Relaxed structures: V2Cr3

In V2Cr3, one V atom in 10 was replaced by Zr, Sn or Ta. All runs used one cell of 25 atoms, in which the atoms and the lattice relaxed.

V2Cr3 (I4/mmm), relaxed in r2SCAN+rVV10:
{"group": "I4/mmm", "cell": {"a": 2.872, "c": 14.419}, "sites": [["Cr", "2a", 0, 0, 0], ["Cr", "4e", 0, 0, 0.2034], ["V", "4e", 0, 0, 0.4005]]}

V2Cr3 (I4/mmm), relaxed in HSE06:
{"group": "I4/mmm", "cell": {"a": 2.857, "c": 14.401}, "sites": [["Cr", "2a", 0, 0, 0], ["Cr", "4e", 0, 0, 0.2045], ["V", "4e", 0, 0, 0.4013]]}

V2Cr3 (I4/mmm), relaxed in HISS:
{"group": "I4/mmm", "cell": {"a": 2.843, "c": 14.394}, "sites": [["Cr", "2a", 0, 0, 0], ["Cr", "4e", 0, 0, 0.2054], ["V", "4e", 0, 0, 0.4019]]}

Zr substituting for V in V2Cr3 (I4/mmm), 1 in 10, relaxed in r2SCAN:
{"group": "I4", "cell": {"a": 6.489, "c": 14.62}, "sites": [["Cr", "2a", 0, 0, 0.2003], ["Cr", "2a", 0, 0, 0.7967], ["Cr", "2a", 0, 0, 0.9996], ["Cr", "8c", 0.0982, 0.7001, 0.7036], ["Cr", "8c", 0.1038, 0.6929, 0.5035], ["Cr", "8c", 0.1039, 0.6928, 0.2933], ["V", "2a", 0, 0, 0.6026], ["V", "8c", 0.0943, 0.7024, 0.9007], ["V", "8c", 0.0985, 0.7, 0.0991], ["Zr", "2a", 0, 0, 0.4001]]}

Zr substituting for V in V2Cr3 (I4/mmm), 1 in 10, relaxed in PBEsol:
{"group": "I4", "cell": {"a": 6.449, "c": 14.513}, "sites": [["Cr", "2a", 0, 0, 0.1998], ["Cr", "2a", 0, 0, 0.7972], ["Cr", "2a", 0, 0, 0.9997], ["Cr", "8c", 0.0985, 0.7001, 0.7031], ["Cr", "8c", 0.1036, 0.6931, 0.5033], ["Cr", "8c", 0.1037, 0.6931, 0.294], ["V", "2a", 0, 0, 0.6027], ["V", "8c", 0.0945, 0.7023, 0.9005], ["V", "8c", 0.0989, 0.7001, 0.0993], ["Zr", "2a", 0, 0, 0.3999]]}

Zr substituting for V in V2Cr3 (I4/mmm), 1 in 10, relaxed in r2SCAN+rVV10:
{"group": "I4", "cell": {"a": 6.473, "c": 14.582}, "sites": [["Cr", "2a", 0, 0, 0.2003], ["Cr", "2a", 0, 0, 0.7968], ["Cr", "2a", 0, 0, 0.9996], ["Cr", "8c", 0.0983, 0.7001, 0.7035], ["Cr", "8c", 0.1037, 0.693, 0.5035], ["Cr", "8c", 0.1038, 0.693, 0.2934], ["V", "2a", 0, 0, 0.6025], ["V", "8c", 0.0943, 0.7024, 0.9007], ["V", "8c", 0.0987, 0.7, 0.0991], ["Zr", "2a", 0, 0, 0.4001]]}

Zr substituting for V in V2Cr3 (I4/mmm), 1 in 10, relaxed in HSE06:
{"group": "I4", "cell": {"a": 6.441, "c": 14.585}, "sites": [["Cr", "2a", 0, 0, 0.2015], ["Cr", "2a", 0, 0, 0.7956], ["Cr", "2a", 0, 0, 0.9988], ["Cr", "8c", 0.0968, 0.7004, 0.7049], ["Cr", "8c", 0.1044, 0.6924, 0.2919], ["Cr", "8c", 0.1044, 0.6925, 0.5039], ["V", "2a", 0, 0, 0.6016], ["V", "8c", 0.0938, 0.7027, 0.9017], ["V", "8c", 0.0962, 0.6999, 0.0981], ["Zr", "2a", 0, 0, 0.4007]]}

Sn substituting for V in V2Cr3 (I4/mmm), 1 in 10, relaxed in r2SCAN:
{"group": "I4", "cell": {"a": 6.489, "c": 14.578}, "sites": [["Cr", "2a", 0, 0, 0.2037], ["Cr", "2a", 0, 0, 0.7967], ["Cr", "2a", 0, 0, 0.9986], ["Cr", "8c", 0.0984, 0.7014, 0.7025], ["Cr", "8c", 0.1036, 0.6905, 0.5036], ["Cr", "8c", 0.1049, 0.6899, 0.2932], ["Sn", "2a", 0, 0, 0.399], ["V", "2a", 0, 0, 0.5996], ["V", "8c", 0.1021, 0.7012, 0.1004], ["V", "8c", 0.1023, 0.7011, 0.9009]]}

Sn substituting for V in V2Cr3 (I4/mmm), 1 in 10, relaxed in PBEsol:
{"group": "I4", "cell": {"a": 6.45, "c": 14.479}, "sites": [["Cr", "2a", 0, 0, 0.2028], ["Cr", "2a", 0, 0, 0.7974], ["Cr", "2a", 0, 0, 0.9987], ["Cr", "8c", 0.0987, 0.7014, 0.702], ["Cr", "8c", 0.104, 0.6898, 0.5037], ["Cr", "8c", 0.105, 0.6894, 0.2936], ["Sn", "2a", 0, 0, 0.3993], ["V", "2a", 0, 0, 0.6], ["V", "8c", 0.1017, 0.7011, 0.1004], ["V", "8c", 0.1024, 0.7011, 0.9007]]}

Sn substituting for V in V2Cr3 (I4/mmm), 1 in 10, relaxed in r2SCAN+rVV10:
{"group": "I4", "cell": {"a": 6.473, "c": 14.542}, "sites": [["Cr", "2a", 0, 0, 0.2037], ["Cr", "2a", 0, 0, 0.7967], ["Cr", "2a", 0, 0, 0.9987], ["Cr", "8c", 0.0985, 0.7014, 0.7025], ["Cr", "8c", 0.1035, 0.6905, 0.5035], ["Cr", "8c", 0.1048, 0.69, 0.2933], ["Sn", "2a", 0, 0, 0.3991], ["V", "2a", 0, 0, 0.5995], ["V", "8c", 0.1021, 0.7012, 0.1004], ["V", "8c", 0.1023, 0.7011, 0.9009]]}

Sn substituting for V in V2Cr3 (I4/mmm), 1 in 10, relaxed in HSE06:
{"group": "I4", "cell": {"a": 6.448, "c": 14.512}, "sites": [["Cr", "2a", 0, 0, 0.2054], ["Cr", "2a", 0, 0, 0.795], ["Cr", "2a", 0, 0, 0.9984], ["Cr", "8c", 0.0979, 0.7016, 0.7034], ["Cr", "8c", 0.1024, 0.6923, 0.5034], ["Cr", "8c", 0.1052, 0.6903, 0.2927], ["Sn", "2a", 0, 0, 0.3984], ["V", "2a", 0, 0, 0.5982], ["V", "8c", 0.1021, 0.7014, 0.9017], ["V", "8c", 0.104, 0.7018, 0.0999]]}

Ta substituting for V in V2Cr3 (I4/mmm), 1 in 10, relaxed in r2SCAN:
{"group": "I4", "cell": {"a": 6.472, "c": 14.553}, "sites": [["Cr", "2a", 0, 0, 0.2016], ["Cr", "2a", 0, 0, 0.7966], ["Cr", "2a", 0, 0, 0.9998], ["Cr", "8c", 0.0993, 0.7002, 0.7033], ["Cr", "8c", 0.1022, 0.6955, 0.2947], ["Cr", "8c", 0.1023, 0.6954, 0.5021], ["Ta", "2a", 0, 0, 0.4001], ["V", "2a", 0, 0, 0.601], ["V", "8c", 0.0973, 0.7015, 0.9006], ["V", "8c", 0.0993, 0.7002, 0.0994]]}

Ta substituting for V in V2Cr3 (I4/mmm), 1 in 10, relaxed in PBEsol:
{"group": "I4", "cell": {"a": 6.435, "c": 14.455}, "sites": [["Cr", "2a", 0, 0, 0.2011], ["Cr", "2a", 0, 0, 0.7971], ["Cr", "2a", 0, 0, 0.9999], ["Cr", "8c", 0.0994, 0.7002, 0.7028], ["Cr", "8c", 0.1023, 0.6954, 0.2952], ["Cr", "8c", 0.1023, 0.6953, 0.5021], ["Ta", "2a", 0, 0, 0.4], ["V", "2a", 0, 0, 0.6013], ["V", "8c", 0.0972, 0.7015, 0.9004], ["V", "8c", 0.0995, 0.7003, 0.0996]]}

Ta substituting for V in V2Cr3 (I4/mmm), 1 in 10, relaxed in r2SCAN+rVV10:
{"group": "I4", "cell": {"a": 6.457, "c": 14.517}, "sites": [["Cr", "2a", 0, 0, 0.2016], ["Cr", "2a", 0, 0, 0.7966], ["Cr", "2a", 0, 0, 0.9998], ["Cr", "8c", 0.0993, 0.7002, 0.7033], ["Cr", "8c", 0.1022, 0.6955, 0.2948], ["Cr", "8c", 0.1023, 0.6954, 0.5021], ["Ta", "2a", 0, 0, 0.4001], ["V", "2a", 0, 0, 0.601], ["V", "8c", 0.0973, 0.7014, 0.9006], ["V", "8c", 0.0994, 0.7002, 0.0994]]}

Ta substituting for V in V2Cr3 (I4/mmm), 1 in 10, relaxed in HSE06:
{"group": "I4", "cell": {"a": 6.425, "c": 14.512}, "sites": [["Cr", "2a", 0, 0, 0.2027], ["Cr", "2a", 0, 0, 0.7955], ["Cr", "2a", 0, 0, 0.9994], ["Cr", "8c", 0.0987, 0.7005, 0.7045], ["Cr", "8c", 0.1025, 0.6952, 0.2935], ["Cr", "8c", 0.1027, 0.695, 0.5023], ["Ta", "2a", 0, 0, 0.4007], ["V", "2a", 0, 0, 0.6002], ["V", "8c", 0.0971, 0.7017, 0.9016], ["V", "8c", 0.0982, 0.7002, 0.0985]]}

Ta substituting for V in V2Cr3 (I4/mmm), 1 in 10, relaxed in HISS:
{"group": "I4", "cell": {"a": 6.396, "c": 14.506}, "sites": [["Cr", "2a", 0, 0, 0.2035], ["Cr", "2a", 0, 0, 0.7947], ["Cr", "2a", 0, 0, 0.9992], ["Cr", "8c", 0.0983, 0.7006, 0.7053], ["Cr", "8c", 0.1026, 0.6953, 0.2926], ["Cr", "8c", 0.1031, 0.6948, 0.5024], ["Ta", "2a", 0, 0, 0.401], ["V", "2a", 0, 0, 0.5998], ["V", "8c", 0.097, 0.7018, 0.9021], ["V", "8c", 0.0974, 0.7002, 0.098]]}
